Relaxed structures: NaTiS2

In NaTiS2, every S atom was replaced by O or Se. Each began in the structure of NaTiS2, and the atoms and the lattice relaxed within its symmetry.

NaTiO2 (R-3m), relaxed in LDA (GPAW):
{"group": "R-3m", "cell": {"a": 2.927, "c": 16.206}, "sites": [["Na", "3b", 0, 0, 0.5], ["O", "6c", 0, 0, 0.2629], ["Ti", "3a", 0, 0, 0]]}

NaTiSe2 (R-3m), spin-polarized, relaxed in PBEsol (VASP):
{"group": "R-3m", "cell": {"a": 3.65, "c": 21.13}, "sites": [["Na", "3b", 0, 0, 0.5], ["Se", "6c", 0, 0, 0.2621], ["Ti", "3a", 0, 0, 0]]}

NaTiSe2 (R-3m), spin-polarized, relaxed in LDA (GPAW):
{"group": "R-3m", "cell": {"a": 3.599, "c": 20.842}, "sites": [["Na", "3b", 0, 0, 0.5], ["Se", "6c", 0, 0, 0.2613], ["Ti", "3a", 0, 0, 0]]}

NaTiSe2 (R-3m), held on the lattice of NaTiS2, relaxed in PBEsol (VASP):
{"group": "R-3m", "cell": {"a": 3.475, "c": 20.097}, "sites": [["Na", "3b", 0, 0, 0.5], ["Se", "6c", 0, 0, 0.2581], ["Ti", "3a", 0, 0, 0]]}

NaTiSe2 (R-3m), held on the lattice of NaTiS2, relaxed in LDA (GPAW):
{"group": "R-3m", "cell": {"a": 3.44, "c": 19.804}, "sites": [["Na", "3b", 0, 0, 0.5], ["Se", "6c", 0, 0, 0.2575], ["Ti", "3a", 0, 0, 0]]}
